Crystal record: Ag5AlF8 (C2/m)

Ag5AlF8 was built from Ag5InF8 (C2/m) by replacing In by Al.

The geometry is from PBEsol (our DFT code, 420 eV cutoff) under symmetry constraints. Single-point runs followed with the hybrid HSE06 (VASP) and the hybrid M06-SX (VASP). Values from r2SCAN (our DFT code) follow a separate relaxation.

Computing times, on virtual CPUs of a shared AMD EPYC server
Method | k-points | One run
PBEsol (our DFT code) | 5×5×4 | 53 s on 1 CPU
r2SCAN (our DFT code) | 5×5×4 | 48 s on 1 CPU
M06-SX (VASP) | 3×3×2 | not given
HSE06 (VASP) | 3×3×2 | not given
One run is the wall time to compute the 14-atom cell from scratch, at fixed geometry with those k-points, plus any analysis of its bands, orbitals and charges, which differs between methods.

The cell's proportions changed by 26% as it relaxed. M06-SX is a screened hybrid meta-GGA of the Minnesota family, meant for both molecules and solids.

Property | PBEsol | HSE06 | r2SCAN | M06-SX
Band gap (eV) | 0.53 | 2.41 | 1.07 | 2.74
Formation energy (eV/atom) | −1.605 | n/a | −1.903 | n/a
Volume per atom (Å³) | 14.65 | n/a | 14.76 | n/a
Harmonic-mean electron mass (m_e) | 0.522 | n/a | 0.531 | n/a
Highest TO phonon at Γ (cm⁻¹) | 568 | n/a | 588 | n/a

In PBEsol the gap is direct; the valence edge is mainly Ag d and F p; the conduction edge is mainly Ag s. The machine-learned potential PET-MAD-S 1.6 has no result, as it relaxes the crystal to another structure.

At 0 K, PBEsol finds almost no stiffness against one strain.

{"space_group": "C2/m (No. 12)", "abc_angstrom": [9.539, 7.124, 6.399], "angles": [90, 109.36, 90], "sites": [["F", "4i", 0.1848, 0, 0.7046], ["F", "4i", 0.3397, 0, 0.1905], ["F", "8j", 0.0562, 0.1769, 0.3368], ["Ag", "2a", 0, 0, 0], ["Ag", "4e", 0.25, 0.25, 0], ["Ag", "4i", 0.3874, 0, 0.5861], ["Al", "2c", 0, 0, 0.5]]}